Crystal record: Sn3Pt2S7Se3 (P3m1)

The starting structure is that of SnS2 (P-3m1), with 2/5 of the Sn replaced by Pt and 3/10 of the S replaced by Se in one ordered arrangement.

HSE06+D3: hybrid DFT (VASP), gave the structure
r2SCAN+D3(BJ): meta-GGA DFT (VASP), relaxed for itself

Computing times, on virtual CPUs of a shared Intel Xeon server
Method | k-points | One run
HSE06+D3 (VASP) | 4×4×1 | 5.9 min on 16 CPUs
r2SCAN+D3(BJ) (VASP) | 7×7×1 | 6 min on 1 CPU
v2-sregTM (VASP) | 7×7×1 | 4.3 min on 1 CPU
r2SCAN+rVV10 (VASP) | 7×7×1 | 30 min on 1 CPU
r2SCAN0 (VASP) | 4×4×1 | 5.8 min on 16 CPUs
One run is the wall time to compute the 15-atom cell from scratch, at fixed geometry with those k-points, plus any analysis of its bands, orbitals and charges, which differs between methods. Semilocal runs correct the energies, forces and stresses of HSE06+D3 (VASP) for a coarse k-mesh, and a single run's time leaves them out.

Spin-orbit coupling is left out of the properties listed below, though the crystal holds Pt. The formation energy's elemental references include the S8 molecule. HSE06+D3 (VASP): In tests on layered crystals, this functional mostly had a layer's own lattice within 1%, but put the layers 2 to 3% too far apart. The HSE06+D3 k-mesh is coarse, which can put its gap about 0.05 eV off.

The crystal is trigonal (P3m1). Its primitive cell in POSCAR format:
Sn3Pt2S7Se3
1.0
3.6429 0 0
-1.8214 3.1548 0
0 0 29.1302
S Se Sn Pt
7 3 3 2
Direct
0.3333 0.6667 0.0418
0.6667 0.3333 0.3685
0.3333 0.6667 0.4475
0.6667 0.3333 0.5491
0.3333 0.6667 0.6487
0.6667 0.3333 0.7502
0.6667 0.3333 0.942
0.6667 0.3333 0.1536
0.3333 0.6667 0.2648
0.3333 0.6667 0.8351
0 0 0.992
0 0 0.2093
0 0 0.599
0 0 0.408
0 0 0.7905

Method | Band gap (eV) | Formation energy (eV/atom) | Volume per atom (Å³)
HSE06+D3 | 1.12 | n/a | 22.32
r2SCAN+D3(BJ) | 0.52 | −0.495 | 22.09

In HSE06+D3 the gap is indirect; the conduction edge is mainly Sn s and S p. r2SCAN0 typically makes a semiconductor's gap 0.7 eV too wide. The hybrid r2SCAN0 in the program VASP disagrees on the band gap, giving 1.98 eV. Rev-vdW-DF2 in the program Quantum ESPRESSO disagrees on the band gap, giving 0.14 eV. GLLB-SC in the program GPAW has no result, as it didn't converge within the allowed steps.

At 0 K, the machine-learned potential PET-MAD-S 1.6+D3(BJ) finds no imaginary vibration in a supercell of 60 atoms.